Relaxed structures: Mg3Pt4Zn

One point defect at a time was put into Mg3Pt4Zn: Pt-on-Mg antisite (next to 4 Mg and 8 Pt); Zn vacancy; Mg-on-Zn antisite. The perfect cell has 32 atoms. Its lattice was held, and the atoms relaxed.

Mg3Pt4Zn (I4/mmm), relaxed in PBEsol:
{"group": "I4/mmm", "cell": {"a": 4.108, "c": 14.167}, "sites": [["Mg", "2a", 0, 0, 0], ["Mg", "4e", 0, 0, 0.2499], ["Pt", "8g", 0, 0.5, 0.1219], ["Zn", "2b", 0, 0, 0.5]]}

A neutral Pt-on-Mg antisite (next to 4 Mg and 8 Pt) in Mg3Pt4Zn (I4/mmm), 32-atom cell, relaxed in r2SCAN:
32
Lattice="-2.0695 -2.0695 -7.0459 0 8.2781 0 8.2781 0 0" pbc="T T T"
Zn 4.13 -0.009 -6.993
Mg 2.054 6.193 -7.018
Pt 6.224 0.005 -5.38
Pt -0.001 2.078 -5.368
Pt 4.144 2.085 -5.38
Pt 6.217 4.138 -5.368
Pt 2.055 0.003 -5.306
Pt 2.066 4.135 -5.298
Pt -0.004 6.205 -5.298
Pt 4.142 6.194 -5.306
Mg -0.069 0.068 -3.516
Mg 4.208 0.069 -3.544
Mg 2.072 2.067 -3.522
Pt 6.206 2.067 -3.513
Mg -0.068 4.071 -3.506
Mg 4.207 4.07 -3.516
Mg 2.072 6.211 -3.536
Mg 6.206 6.211 -3.522
Pt 2.078 4.147 -1.754
Pt 0.007 6.217 -1.754
Pt 2.077 -0.008 -1.748
Pt 6.195 0 -1.666
Pt -0.003 2.063 -1.666
Pt 4.139 2.056 -1.666
Pt 6.202 4.136 -1.666
Pt 4.132 6.216 -1.748
Zn 2.078 2.065 -0.017
Mg 0.017 4.156 -0.034
Mg 4.123 4.153 -0.003
Zn 2.076 6.215 -0.011
Zn 6.204 6.217 -0.017
Mg 0.014 8.263 -0.003

A neutral Pt-on-Mg antisite (next to 4 Mg and 8 Pt) in Mg3Pt4Zn (I4/mmm), 32-atom cell, relaxed in PBEsol:
32
Lattice="-2.0542 -2.0542 -7.0836 0 8.2169 0 8.2169 0 0" pbc="T T T"
Mg 2.041 6.149 -7.059
Zn 4.1 -0.008 -7.035
Pt 6.176 0.01 -5.405
Pt -0.006 2.062 -5.392
Pt 4.118 2.068 -5.405
Pt 6.171 4.102 -5.392
Pt 2.04 0.004 -5.341
Pt 2.05 4.104 -5.335
Pt 4.112 6.148 -5.341
Pt -0.004 6.158 -5.335
Mg 4.172 0.063 -3.561
Mg 2.057 6.165 -3.554
Mg -0.064 0.063 -3.536
Mg 2.056 2.052 -3.541
Pt 6.161 2.053 -3.532
Mg -0.062 4.046 -3.524
Mg 4.171 4.045 -3.536
Mg 6.16 6.165 -3.541
Pt 2.063 4.114 -1.756
Pt 0.006 6.171 -1.756
Pt 2.062 -0.006 -1.749
Pt 6.15 0.004 -1.681
Pt -0.007 2.048 -1.679
Pt 4.113 2.042 -1.681
Pt 6.156 4.101 -1.679
Pt 4.103 6.17 -1.749
Zn 2.06 2.051 -0.015
Mg 0.016 4.124 -0.034
Mg 4.094 4.12 -0.002
Zn 2.059 6.167 -0.01
Zn 6.159 6.169 -0.015
Mg 0.012 8.203 -0.002

A neutral Zn vacancy in Mg3Pt4Zn (I4/mmm), 32-atom cell, relaxed in r2SCAN:
{"group": "C2/m", "cell": {"a": 11.707, "b": 11.707, "c": 7.63, "beta": 112.56}, "sites": [["Mg", "4g", 0, 0.2406, 0], ["Mg", "4i", 0.1237, 0.5, 0.4983], ["Mg", "4i", 0.127, 0, 0.5042], ["Mg", "4i", 0.2408, 0, 0], ["Mg", "8j", 0.1258, 0.2507, 0.5031], ["Pt", "8j", 0.061, 0.1243, 0.7499], ["Pt", "8j", 0.0647, 0.3751, 0.7597], ["Pt", "8j", 0.184, 0.3747, 0.2387], ["Pt", "8j", 0.187, 0.124, 0.2516], ["Zn", "2b", 0, 0.5, 0], ["Zn", "4e", 0.25, 0.25, 0]]}

A neutral Zn vacancy in Mg3Pt4Zn (I4/mmm), 32-atom cell, relaxed in PBEsol:
{"group": "C2/m", "cell": {"a": 11.62, "b": 11.62, "c": 7.656, "beta": 112.3}, "sites": [["Mg", "4g", 0, 0.2403, 0], ["Mg", "4i", 0.1236, 0.5, 0.498], ["Mg", "4i", 0.1271, 0, 0.5044], ["Mg", "4i", 0.2405, 0, 0.9998], ["Mg", "8j", 0.1257, 0.2508, 0.5028], ["Pt", "8j", 0.061, 0.1243, 0.75], ["Pt", "8j", 0.065, 0.3751, 0.7605], ["Pt", "8j", 0.1839, 0.3747, 0.2381], ["Pt", "8j", 0.1869, 0.124, 0.2513], ["Zn", "2b", 0, 0.5, 0], ["Zn", "4e", 0.25, 0.25, 0]]}

A neutral Mg-on-Zn antisite in Mg3Pt4Zn (I4/mmm), 32-atom cell, relaxed in r2SCAN:
{"group": "C2/m", "cell": {"a": 11.707, "b": 11.707, "c": 7.63, "beta": 112.56}, "sites": [["Mg", "2a", 0, 0, 0], ["Mg", "4g", 0, 0.2516, 0], ["Mg", "4i", 0.1242, 0, 0.4963], ["Mg", "4i", 0.1249, 0.5, 0.5], ["Mg", "4i", 0.2484, 0.5, 0.9998], ["Mg", "8j", 0.1244, 0.2501, 0.4976], ["Pt", "8j", 0.0637, 0.3751, 0.7548], ["Pt", "8j", 0.0652, 0.1262, 0.7535], ["Pt", "8j", 0.1866, 0.3754, 0.2457], ["Pt", "8j", 0.1881, 0.1265, 0.2461], ["Zn", "2b", 0, 0.5, 0], ["Zn", "4e", 0.25, 0.25, 0]]}

A neutral Mg-on-Zn antisite in Mg3Pt4Zn (I4/mmm), 32-atom cell, relaxed in PBEsol:
{"group": "C2/m", "cell": {"a": 11.62, "b": 11.62, "c": 7.656, "beta": 112.3}, "sites": [["Mg", "2a", 0, 0, 0], ["Mg", "4g", 0, 0.2516, 0], ["Mg", "4i", 0.1243, 0, 0.4964], ["Mg", "4i", 0.1248, 0.5, 0.5], ["Mg", "4i", 0.2484, 0.5, 0.9999], ["Mg", "8j", 0.1244, 0.2502, 0.4977], ["Pt", "8j", 0.0638, 0.3751, 0.7555], ["Pt", "8j", 0.0653, 0.1263, 0.7537], ["Pt", "8j", 0.1864, 0.3754, 0.2451], ["Pt", "8j", 0.1881, 0.1265, 0.2457], ["Zn", "2b", 0, 0.5, 0], ["Zn", "4e", 0.25, 0.25, 0]]}
